PdSiC (F-43m)

PdSiC was derived from NiSiC (F-43m; itself made from NiSi2 by substitution) by replacing Ni by Pd.

PBEsol: plane-wave DFT (Quantum ESPRESSO), gave the structure
PET-OMat-S: machine-learned potential, relaxed for itself

Computing times, on virtual CPUs of a shared server
Method | k-points | One run
PBEsol (Quantum ESPRESSO) | 14×14×14 | 68 s on 1 CPU
TPSS (VASP) | 14×14×14 | not given
PET-OMat-S | n/a | under 1 s on 1 CPU
One run is the wall time to compute the 3-atom cell from scratch, at fixed geometry with those k-points, plus any analysis of its bands, orbitals and charges, which differs between methods.

A machine-learned potential finds that this structure, once disturbed, distorts and gains at least 1110 meV per atom. The density of states is a broadened average over interpolated bands, and can be 20% or more from the value at the Fermi level itself. The formation energy's elemental references include diamond-cubic C. The Fermi velocity is from interpolated bands, which at times puts it 10 to 20% too low.

Method | Formation energy (eV/atom) | Volume per atom (Å³) | Density of states at E_F (states/eV per atom) | Mean Fermi velocity (10⁵ m/s)
PBEsol | 1.088 | 13.06 | 0.47 | 5.1
PET-OMat-S | 1.113 | 13.54 | n/a | n/a

It has no band gap in PBEsol.

At 0 K, PET-OMat-S finds it unstable against strain. In PBEsol it is unstable against its elements.

The crystal is cubic (F-43m). Its primitive cell in extended XYZ format, in Å:
3
Lattice="0 2.6955 2.6955 2.6955 0 2.6955 2.6955 2.6955 0" pbc="T T T"
C 1.348 1.348 1.348
Si 4.043 4.043 4.043
Pd 0 0 0